Relaxed structures: NbSe2

Sheets with different numbers of (0001) layers were taken from layered NbSe2, stacked as in the bulk. Each sheet stands free in vacuum, and its atoms and in-plane lattice relaxed.

NbSe2 (R-3m), relaxed in PBE+D3(BJ) (GPAW):
{"group": "R-3m", "cell": {"a": 3.411, "c": 18.944}, "sites": [["Nb", "3a", 0, 0, 0], ["Se", "6c", 0, 0, 0.2442]]}

NbSe2 (R-3m), relaxed in LDA (VASP):
{"group": "R-3m", "cell": {"a": 3.396, "c": 18.974}, "sites": [["Nb", "3a", 0, 0, 0], ["Se", "6c", 0, 0, 0.2446]]}

NbSe2 (R-3m), relaxed in optB88-vdW (CP2K):
{"group": "R-3m", "cell": {"a": 3.514, "c": 19.658}, "sites": [["Nb", "3a", 0, 0, 0], ["Se", "6c", 0, 0, 0.2479]]}

A sheet of NbSe2 (R-3m), 1 layer, relaxed in PBE+D3(BJ) (GPAW):
3
Lattice="3.4285 0 0 -1.7142 2.9691 0 0 0 16.3799" pbc="T T F"
Se 0 1.979 6.506
Nb 0 0 8.19
Se 1.714 0.99 9.874

A sheet of NbSe2 (R-3m), 1 layer, relaxed in LDA (VASP):
3
Lattice="3.4054 0 0 -1.7027 2.9492 0 0 0 16.3799" pbc="T T F"
Se 0 1.966 6.516
Nb 0 0 8.19
Se 1.703 0.983 9.864

A sheet of NbSe2 (R-3m), 1 layer, relaxed in optB88-vdW (CP2K):
3
Lattice="3.517 0 0 -1.7585 3.0459 0 0 0 16.3799" pbc="T T F"
Se 0 2.031 6.514
Nb 0 0 8.19
Se 1.759 1.015 9.866

A sheet of NbSe2 (R-3m), 2 layers, relaxed in PBE+D3(BJ) (GPAW):
6
Lattice="3.4138 0 0 -1.7069 2.9564 0 0 0 22.7078" pbc="T T F"
Se 0 1.971 6.485
Nb 0 0 8.183
Se 1.707 0.985 9.866
Se 0 0 12.841
Nb 1.707 0.985 14.525
Se 0 1.971 16.223

A sheet of NbSe2 (R-3m), 2 layers, relaxed in LDA (VASP):
6
Lattice="3.3944 0 0 -1.6972 2.9396 0 0 0 22.7078" pbc="T T F"
Se 0 1.96 6.5
Nb 0 0 8.188
Se 1.697 0.98 9.865
Se 0 0 12.843
Nb 1.697 0.98 14.52
Se 0 1.96 16.208

A sheet of NbSe2 (R-3m), 2 layers, relaxed in optB88-vdW (CP2K):
6
Lattice="3.5141 0 0 -1.7571 3.0433 0 0 0 22.7078" pbc="T T F"
Se 0 2.029 6.398
Nb 0 0 8.079
Se 1.757 1.014 9.755
Se 0 0 12.953
Nb 1.757 1.014 14.628
Se 0 2.029 16.31

A sheet of NbSe2 (R-3m), 3 layers, relaxed in PBE+D3(BJ) (GPAW):
9
Lattice="3.4124 0 0 -1.7062 2.9553 0 0 0 29.0356" pbc="T T F"
Se 0 1.97 6.487
Nb 0 0 8.185
Se 1.706 0.985 9.868
Se 0 0 12.828
Nb 1.706 0.985 14.518
Se 0 1.97 16.207
Se 1.706 0.985 19.168
Nb 0 1.97 20.85
Se 0 0 22.549

A sheet of NbSe2 (R-3m), 3 layers, relaxed in LDA (VASP):
9
Lattice="3.3952 0 0 -1.6976 2.9404 0 0 0 29.0356" pbc="T T F"
Se 0 1.96 6.506
Nb 0 0 8.193
Se 1.698 0.98 9.869
Se 0 0 12.833
Nb 1.698 0.98 14.518
Se 0 1.96 16.202
Se 1.698 0.98 19.166
Nb 0 1.96 20.842
Se 0 0 22.53

A sheet of NbSe2 (R-3m), 3 layers, relaxed in optB88-vdW (CP2K):
9
Lattice="3.5134 0 0 -1.7567 3.0427 0 0 0 29.0356" pbc="T T F"
Se 0 2.028 6.297
Nb 0 0 7.98
Se 1.757 1.014 9.655
Se 0 0 12.838
Nb 1.757 1.014 14.518
Se 0 2.028 16.198
Se 1.757 1.014 19.381
Nb 0 2.028 21.056
Se 0 0 22.739

A sheet of NbSe2 (R-3m), 4 layers, relaxed in PBE+D3(BJ) (GPAW):
12
Lattice="3.4124 0 0 -1.7062 2.9552 0 0 0 35.3635" pbc="T T F"
Se 0 1.97 6.491
Nb 0 0 8.189
Se 1.706 0.985 9.871
Se 0 0 12.831
Nb 1.706 0.985 14.521
Se 0 1.97 16.209
Se 1.706 0.985 19.155
Nb 0 1.97 20.843
Se 0 0 22.532
Se 0 1.97 25.492
Nb 0 0 27.175
Se 1.706 0.985 28.872

A sheet of NbSe2 (R-3m), 4 layers, relaxed in LDA (VASP):
12
Lattice="3.3961 0 0 -1.6981 2.9411 0 0 0 35.3635" pbc="T T F"
Se 0 1.961 6.508
Nb 0 0 8.194
Se 1.698 0.98 9.869
Se 0 0 12.836
Nb 1.698 0.98 14.521
Se 0 1.961 16.204
Se 1.698 0.98 19.16
Nb 0 1.961 20.842
Se 0 0 22.527
Se 0 1.961 25.494
Nb 0 0 27.17
Se 1.698 0.98 28.856

A sheet of NbSe2 (R-3m), 4 layers, relaxed in optB88-vdW (CP2K):
12
Lattice="3.5143 0 0 -1.7572 3.0435 0 0 0 35.3635" pbc="T T F"
Se 0 2.029 6.18
Nb 0 0 7.862
Se 1.757 1.014 9.537
Se 0 0 12.73
Nb 1.757 1.014 14.41
Se 0 2.029 16.089
Se 1.757 1.014 19.275
Nb 0 2.029 20.953
Se 0 0 22.633
Se 0 2.029 25.826
Nb 0 0 27.502
Se 1.757 1.014 29.183
